Relaxed structures: SnS

In SnS, one Sn atom in 16 was replaced by Cu, Au or Pb. All runs used one cell of 32 atoms, in which the atoms and the lattice relaxed.

Cu substituting for Sn in SnS (Fm-3m), 1 in 16, relaxed in PBEsol (GPAW):
{"group": "Im-3m", "cell": {"a": 11.357}, "sites": [["Cu", "2a", 0, 0, 0], ["S", "8c", 0.25, 0.25, 0.25], ["S", "12d", 0, 0.25, 0.5], ["S", "12e", 0, 0, 0.2348], ["Sn", "6b", 0, 0, 0.5], ["Sn", "24h", 0, 0.247, 0.247]]}

Au substituting for Sn in SnS (Fm-3m), 1 in 16, relaxed in PBEsol (GPAW):
{"group": "Im-3m", "cell": {"a": 11.393}, "sites": [["Au", "2a", 0, 0, 0], ["S", "8c", 0.25, 0.25, 0.25], ["S", "12d", 0, 0.25, 0.5], ["S", "12e", 0, 0, 0.2442], ["Sn", "6b", 0, 0, 0.5], ["Sn", "24h", 0, 0.2478, 0.2478]]}

Pb substituting for Sn in SnS (Fm-3m), 1 in 16, relaxed in PBEsol (GPAW):
{"group": "Im-3m", "cell": {"a": 11.505}, "sites": [["Pb", "2a", 0, 0, 0], ["S", "8c", 0.25, 0.25, 0.25], ["S", "12d", 0, 0.25, 0.5], ["S", "12e", 0, 0, 0.2535], ["Sn", "6b", 0, 0, 0.5], ["Sn", "24h", 0, 0.2503, 0.2503]]}
